Relaxed structures: BPO4

Biaxial strain was applied to BPO4 in the (001) plane. Positive strain is tensile. The atoms and the rest of the lattice relaxed, so that the only stress is the imposed one.

BPO4 (I-4), relaxed in PBE+D3(BJ) (GPAW):
{"group": "I-4", "cell": {"a": 4.361, "c": 6.703}, "sites": [["B", "2d", 0, 0.5, 0.75], ["O", "8g", 0.1442, 0.7398, 0.8727], ["P", "2a", 0, 0, 0]]}

BPO4 (I-4), -1% biaxial strain in the (001) plane, relaxed in PBE (VASP):
{"group": "I-4", "cell": {"a": 4.395, "c": 6.748}, "sites": [["B", "2d", 0, 0.5, 0.75], ["O", "8g", 0.1353, 0.7413, 0.8731], ["P", "2a", 0, 0, 0]]}

BPO4 (I-4), -1% biaxial strain in the (001) plane, relaxed in PBE+D3(BJ) (GPAW):
{"group": "I-4", "cell": {"a": 4.317, "c": 6.743}, "sites": [["B", "2d", 0, 0.5, 0.75], ["O", "8g", 0.1481, 0.7397, 0.8727], ["P", "2a", 0, 0, 0]]}

BPO4 (I-4), -2% biaxial strain in the (001) plane, relaxed in PBE (VASP):
{"group": "I-4", "cell": {"a": 4.351, "c": 6.786}, "sites": [["B", "2d", 0, 0.5, 0.75], ["O", "8g", 0.1395, 0.7411, 0.8731], ["P", "2a", 0, 0, 0]]}

BPO4 (I-4), -2% biaxial strain in the (001) plane, relaxed in PBE+D3(BJ) (GPAW):
{"group": "I-4", "cell": {"a": 4.274, "c": 6.785}, "sites": [["B", "2d", 0, 0.5, 0.75], ["O", "8g", 0.152, 0.7395, 0.8726], ["P", "2a", 0, 0, 0]]}

BPO4 (I-4), -3% biaxial strain in the (001) plane, relaxed in PBE (VASP):
{"group": "I-4", "cell": {"a": 4.306, "c": 6.824}, "sites": [["B", "2d", 0, 0.5, 0.75], ["O", "8g", 0.1437, 0.741, 0.8731], ["P", "2a", 0, 0, 0]]}

BPO4 (I-4), -3% biaxial strain in the (001) plane, relaxed in PBE+D3(BJ) (GPAW):
{"group": "I-4", "cell": {"a": 4.23, "c": 6.827}, "sites": [["B", "2d", 0, 0.5, 0.75], ["O", "8g", 0.1559, 0.7394, 0.8726], ["P", "2a", 0, 0, 0]]}

BPO4 (I-4), -3% biaxial strain in the (001) plane, other dimensions held, relaxed in PBE (VASP):
{"group": "I-4", "cell": {"a": 4.306, "c": 6.711}, "sites": [["B", "2d", 0, 0.5, 0.75], ["O", "8g", 0.1468, 0.7407, 0.8731], ["P", "2a", 0, 0, 0]]}

BPO4 (I-4), -3% biaxial strain in the (001) plane, other dimensions held, relaxed in PBE+D3(BJ) (GPAW):
{"group": "I-4", "cell": {"a": 4.23, "c": 6.702}, "sites": [["B", "2d", 0, 0.5, 0.75], ["O", "8g", 0.1591, 0.739, 0.8726], ["P", "2a", 0, 0, 0]]}
